Relaxed structures: Ca2ZrO4

In Ca2ZrO4, every Ca atom was replaced by Mg, Zn or Cd. Each began in the structure of Ca2ZrO4, and the atoms and the lattice relaxed within its symmetry.

Ca2ZrO4 (Pbam), relaxed in r2SCAN:
{"group": "Pbam", "cell": {"a": 5.716, "b": 9.854, "c": 3.289}, "sites": [["Ca", "4g", 0.0667, 0.3197, 0], ["O", "4g", 0.2293, 0.0439, 0], ["O", "4h", 0.1389, 0.8055, 0.5], ["Zr", "2b", 0, 0, 0.5]]}

Mg2ZrO4 (Pbam), relaxed in r2SCAN:
{"group": "Pbam", "cell": {"a": 5.149, "b": 9.993, "c": 3.117}, "sites": [["Mg", "4g", 0.0136, 0.2865, 0], ["O", "4g", 0.2065, 0.0906, 0], ["O", "4h", 0.2314, 0.8257, 0.5], ["Zr", "2b", 0, 0, 0.5]]}

Zn2ZrO4 (Pbam), relaxed in PBEsol:
{"group": "Pbam", "cell": {"a": 5.21, "b": 9.63, "c": 3.272}, "sites": [["O", "4g", 0.1439, 0.1205, 0], ["O", "4h", 0.1803, 0.3775, 0.5], ["Zn", "4g", 0.0105, 0.3245, 0], ["Zr", "2b", 0, 0, 0.5]]}

Cd2ZrO4 (Pbam), relaxed in PBEsol:
{"group": "Pbam", "cell": {"a": 5.487, "b": 10.246, "c": 3.22}, "sites": [["Cd", "4g", 0.0456, 0.3196, 0], ["O", "4g", 0.2305, 0.0468, 0], ["O", "4h", 0.1563, 0.8115, 0.5], ["Zr", "2b", 0, 0, 0.5]]}

Cd2ZrO4 (Pbam), relaxed in r2SCAN+D3(BJ)-ATM:
{"group": "Pbam", "cell": {"a": 5.524, "b": 10.153, "c": 3.231}, "sites": [["Cd", "4g", 0.0502, 0.3208, 0], ["O", "4g", 0.2323, 0.0445, 0], ["O", "4h", 0.1505, 0.8091, 0.5], ["Zr", "2b", 0, 0, 0.5]]}

Cd2ZrO4 (Pbam), held on the lattice of Ca2ZrO4, relaxed in r2SCAN:
{"group": "Pbam", "cell": {"a": 5.716, "b": 9.854, "c": 3.289}, "sites": [["Cd", "4g", 0.0567, 0.3226, 0], ["O", "4g", 0.2295, 0.0402, 0], ["O", "4h", 0.1402, 0.8029, 0.5], ["Zr", "2b", 0, 0, 0.5]]}

Cd2ZrO4 (Pbam), held on the lattice of Ca2ZrO4, relaxed in PBEsol:
{"group": "Pbam", "cell": {"a": 5.685, "b": 9.788, "c": 3.271}, "sites": [["Cd", "4g", 0.0571, 0.3231, 0], ["O", "4g", 0.2303, 0.039, 0], ["O", "4h", 0.1384, 0.8015, 0.5], ["Zr", "2b", 0, 0, 0.5]]}
